Relaxed structures: LaAgCu

Films of LaAgCu with (11-20) faces were cut to different thicknesses. Each has the bulk's composition, and bare surfaces. The in-plane lattice was held at the bulk's, and all atoms relaxed.

The (11-20) surface of LaAgCu (P-6m2), 4.6 Å film, relaxed in PBE (Quantum ESPRESSO):
6
Lattice="7.9284 0 0 0 3.8317 0 0 0 15.29" pbc="T T F"
Ag 1.322 1.916 6.157
Cu 4.04 1.916 6.579
La 6.53 0 6.95
La 2.566 0 8.34
Cu 0.076 1.916 8.711
Ag 5.287 1.916 9.133

The (11-20) surface of LaAgCu (P-6m2), 6.9 Å film, relaxed in PBE (Quantum ESPRESSO):
9
Lattice="7.9284 0 0 0 3.8317 0 0 0 17.58" pbc="T T F"
Ag 1.344 1.916 6.407
Cu 3.965 1.916 6.559
La 6.625 0 6.734
La 2.572 0 8.79
Cu 0.013 1.916 8.79
Ag 5.259 1.916 8.79
La 6.625 0 10.846
Cu 3.965 1.916 11.021
Ag 1.344 1.916 11.173

The (11-20) surface of LaAgCu (P-6m2), 9.2 Å film, relaxed in PBE (Quantum ESPRESSO):
12
Lattice="7.9284 0 0 0 3.8317 0 0 0 19.87" pbc="T T F"
Ag 1.356 1.916 6.405
Cu 3.998 1.916 6.599
La 6.567 0 6.719
La 2.63 0 8.748
Cu 7.915 1.916 8.703
Ag 5.283 1.916 8.881
Ag 1.319 1.916 10.989
La 6.594 0 11.122
Cu 3.951 1.916 11.167
La 2.603 0 13.151
Cu 0.034 1.916 13.271
Ag 5.32 1.916 13.465

The (11-20) surface of LaAgCu (P-6m2), 11.5 Å film, relaxed in PBE (Quantum ESPRESSO):
15
Lattice="7.9284 0 0 0 3.8317 0 0 0 22.16" pbc="T T F"
Ag 1.351 1.916 6.407
Cu 3.995 1.916 6.58
La 6.587 0 6.729
Cu 0.009 1.916 8.732
La 2.611 0 8.774
Ag 5.285 1.916 8.845
La 6.632 0 11.08
Ag 1.304 1.916 11.08
Cu 3.923 1.916 11.08
Ag 5.285 1.916 13.315
La 2.611 0 13.386
Cu 0.009 1.916 13.428
La 6.587 0 15.431
Cu 3.995 1.916 15.58
Ag 1.351 1.916 15.753
